Fe2Co3Au3 (P4mm)

This crystal was modelled from Fe2Co3Cu3 (P4mm; itself made from Ni3Fe by substitution) by replacing Cu by Au.

PBEsol: plane-wave DFT (VASP), gave the structure
PET-OMat-S: machine-learned potential, relaxed for itself
r2SCAN: meta-GGA DFT (our DFT code), relaxed for itself

Computing times, on virtual CPUs of a shared Intel Xeon (Granite Rapids) server
Method | k-points | One run
PBEsol (VASP) | 11×11×6 | not given
r2SCAN (our DFT code) | 11×11×6 | 1.7 min on 8 CPUs
PET-OMat-S | n/a | under 1 s on 1 CPU
One run is the wall time to compute the 8-atom cell from scratch, at fixed geometry with those k-points, plus any analysis of its bands, orbitals and charges, which differs between methods.

The density of states is a broadened average over interpolated bands, and can be 20% or more from the value at the Fermi level itself. Bulk Fe2Co3Au3 was computed with parallel spins. At its relaxed geometry under PBEsol, one antiparallel start ends within 15 meV per magnetic atom, so the true order is left open.

Tetragonal, P4mm (No. 99), with a = 3.825 Å, c = 7.246 Å
Fe 1a (0, 0, 0.951), 1a (0, 0, 0.537)
Co 2c (0, 1/2, 0.736), 1b (1/2, 1/2, 0.529)
Au 1b (1/2, 1/2, 0.979), 2c (0, 1/2, 0.267)

Property | PBEsol | PET-OMat-S | r2SCAN
Formation energy (eV/atom) | 0.115 | 0.097 | 0.074
Spin moment per atom (μB) | 1.32 | n/a | 1.48
Volume per atom (Å³) | 13.25 | 13.96 | 13.84
Bulk modulus (GPa) | n/a | 151 | n/a
Density of states at E_F (states/eV per atom) | 0.78 | n/a | 0.61

It has no band gap in PBEsol, and the states at the Fermi level are mainly Co d and Fe d.

At 0 K, PET-OMat-S finds no imaginary vibration in a supercell of 32 atoms. In PBEsol it is unstable against its elements.